Relaxed structures: BiMoN3

A uniaxial stress strained BiMoN3 along [100]. Positive strain is tensile. Indices refer to the conventional cell of the ordered crystal (Ama2). The atoms and the rest of the lattice relaxed, so that the only stress is the imposed one.

BiMoN3 (Ama2), relaxed in HSE06 (VASP):
{"group": "Ama2", "cell": {"a": 3.762, "b": 14.395, "c": 5.7}, "sites": [["Bi", "4b", 0.25, 0.1695, 0.0195], ["Mo", "4b", 0.25, 0.4113, 0.0461], ["N", "4b", 0.25, 0.0533, 0.619], ["N", "4b", 0.25, 0.3022, 0.2269], ["N", "4b", 0.25, 0.3771, 0.7477]]}

BiMoN3 (Ama2), -2% uniaxial strain along [100], relaxed in HSE06 (VASP):
{"group": "Ama2", "cell": {"a": 3.687, "b": 14.491, "c": 5.764}, "sites": [["Bi", "4b", 0.25, 0.1692, 0.0216], ["Mo", "4b", 0.25, 0.4104, 0.0456], ["N", "4b", 0.25, 0.0522, 0.6214], ["N", "4b", 0.25, 0.302, 0.2223], ["N", "4b", 0.25, 0.3774, 0.7483]]}

BiMoN3 (Ama2), -2% uniaxial strain along [100], relaxed in PBEsol (VASP):
{"group": "Ama2", "cell": {"a": 3.687, "b": 14.501, "c": 5.723}, "sites": [["Bi", "4b", 0.25, 0.1681, 0.0163], ["Mo", "4b", 0.25, 0.4112, 0.0469], ["N", "4b", 0.25, 0.0526, 0.6291], ["N", "4b", 0.25, 0.3015, 0.2234], ["N", "4b", 0.25, 0.3797, 0.7434]]}

BiMoN3 (Ama2), -2% uniaxial strain along [100], relaxed in r2SCAN (VASP):
{"group": "Ama2", "cell": {"a": 3.705, "b": 14.555, "c": 5.786}, "sites": [["Bi", "4b", 0.25, 0.1687, 0.0215], ["Mo", "4b", 0.25, 0.4105, 0.046], ["N", "4b", 0.25, 0.0526, 0.6225], ["N", "4b", 0.25, 0.3016, 0.2229], ["N", "4b", 0.25, 0.3782, 0.7463]]}

BiMoN3 (Ama2), -1% uniaxial strain along [100], relaxed in HSE06 (VASP):
{"group": "Ama2", "cell": {"a": 3.724, "b": 14.444, "c": 5.731}, "sites": [["Bi", "4b", 0.25, 0.1694, 0.0205], ["Mo", "4b", 0.25, 0.4108, 0.0459], ["N", "4b", 0.25, 0.0528, 0.6201], ["N", "4b", 0.25, 0.3021, 0.2246], ["N", "4b", 0.25, 0.3773, 0.748]]}

BiMoN3 (Ama2), -1% uniaxial strain along [100], relaxed in PBEsol (VASP):
{"group": "Ama2", "cell": {"a": 3.725, "b": 14.45, "c": 5.693}, "sites": [["Bi", "4b", 0.25, 0.1682, 0.0158], ["Mo", "4b", 0.25, 0.4116, 0.0472], ["N", "4b", 0.25, 0.0533, 0.6274], ["N", "4b", 0.25, 0.3016, 0.2257], ["N", "4b", 0.25, 0.3794, 0.743]]}

BiMoN3 (Ama2), -1% uniaxial strain along [100], relaxed in r2SCAN (VASP):
{"group": "Ama2", "cell": {"a": 3.743, "b": 14.504, "c": 5.755}, "sites": [["Bi", "4b", 0.25, 0.1688, 0.0208], ["Mo", "4b", 0.25, 0.4109, 0.0462], ["N", "4b", 0.25, 0.0532, 0.6211], ["N", "4b", 0.25, 0.3017, 0.2253], ["N", "4b", 0.25, 0.3781, 0.7459]]}

BiMoN3 (Ama2), +1% uniaxial strain along [100], relaxed in HSE06 (VASP):
{"group": "Ama2", "cell": {"a": 3.8, "b": 14.344, "c": 5.671}, "sites": [["Bi", "4b", 0.25, 0.1696, 0.0185], ["Mo", "4b", 0.25, 0.4117, 0.0464], ["N", "4b", 0.25, 0.0539, 0.6178], ["N", "4b", 0.25, 0.3022, 0.2291], ["N", "4b", 0.25, 0.377, 0.7474]]}

BiMoN3 (Ama2), +1% uniaxial strain along [100], relaxed in PBEsol (VASP):
{"group": "Ama2", "cell": {"a": 3.8, "b": 14.345, "c": 5.637}, "sites": [["Bi", "4b", 0.25, 0.1685, 0.0146], ["Mo", "4b", 0.25, 0.4124, 0.0477], ["N", "4b", 0.25, 0.0545, 0.6242], ["N", "4b", 0.25, 0.3018, 0.2303], ["N", "4b", 0.25, 0.379, 0.7424]]}

BiMoN3 (Ama2), +1% uniaxial strain along [100], relaxed in r2SCAN (VASP):
{"group": "Ama2", "cell": {"a": 3.819, "b": 14.397, "c": 5.696}, "sites": [["Bi", "4b", 0.25, 0.1689, 0.0194], ["Mo", "4b", 0.25, 0.4118, 0.0466], ["N", "4b", 0.25, 0.0543, 0.6183], ["N", "4b", 0.25, 0.3018, 0.2297], ["N", "4b", 0.25, 0.3778, 0.7451]]}

BiMoN3 (Ama2), +2% uniaxial strain along [100], relaxed in HSE06 (VASP):
{"group": "Ama2", "cell": {"a": 3.837, "b": 14.29, "c": 5.643}, "sites": [["Bi", "4b", 0.25, 0.1697, 0.0175], ["Mo", "4b", 0.25, 0.4122, 0.0466], ["N", "4b", 0.25, 0.0545, 0.6166], ["N", "4b", 0.25, 0.3023, 0.2313], ["N", "4b", 0.25, 0.3769, 0.7472]]}

BiMoN3 (Ama2), +2% uniaxial strain along [100], relaxed in PBEsol (VASP):
{"group": "Ama2", "cell": {"a": 3.837, "b": 14.288, "c": 5.611}, "sites": [["Bi", "4b", 0.25, 0.1686, 0.0141], ["Mo", "4b", 0.25, 0.4128, 0.0479], ["N", "4b", 0.25, 0.0552, 0.6226], ["N", "4b", 0.25, 0.3019, 0.2325], ["N", "4b", 0.25, 0.3788, 0.7421]]}

BiMoN3 (Ama2), +2% uniaxial strain along [100], relaxed in r2SCAN (VASP):
{"group": "Ama2", "cell": {"a": 3.857, "b": 14.34, "c": 5.669}, "sites": [["Bi", "4b", 0.25, 0.169, 0.0187], ["Mo", "4b", 0.25, 0.4122, 0.0468], ["N", "4b", 0.25, 0.0549, 0.617], ["N", "4b", 0.25, 0.3019, 0.2319], ["N", "4b", 0.25, 0.3776, 0.7448]]}

BiMoN3 (Ama2), +2% uniaxial strain along [100], other dimensions held, relaxed in HSE06 (VASP):
{"group": "Ama2", "cell": {"a": 3.837, "b": 14.397, "c": 5.7}, "sites": [["Bi", "4b", 0.25, 0.1711, 0.021], ["Mo", "4b", 0.25, 0.412, 0.0457], ["N", "4b", 0.25, 0.054, 0.6124], ["N", "4b", 0.25, 0.3031, 0.2303], ["N", "4b", 0.25, 0.3751, 0.7499]]}

BiMoN3 (Ama2), +2% uniaxial strain along [100], other dimensions held, relaxed in PBEsol (VASP):
{"group": "Ama2", "cell": {"a": 3.837, "b": 14.402, "c": 5.664}, "sites": [["Bi", "4b", 0.25, 0.1699, 0.0165], ["Mo", "4b", 0.25, 0.4126, 0.0473], ["N", "4b", 0.25, 0.0546, 0.6189], ["N", "4b", 0.25, 0.3026, 0.2316], ["N", "4b", 0.25, 0.377, 0.7449]]}

BiMoN3 (Ama2), +2% uniaxial strain along [100], other dimensions held, relaxed in r2SCAN (VASP):
{"group": "Ama2", "cell": {"a": 3.857, "b": 14.451, "c": 5.725}, "sites": [["Bi", "4b", 0.25, 0.1704, 0.0219], ["Mo", "4b", 0.25, 0.412, 0.046], ["N", "4b", 0.25, 0.0544, 0.6129], ["N", "4b", 0.25, 0.3027, 0.2309], ["N", "4b", 0.25, 0.3758, 0.7475]]}
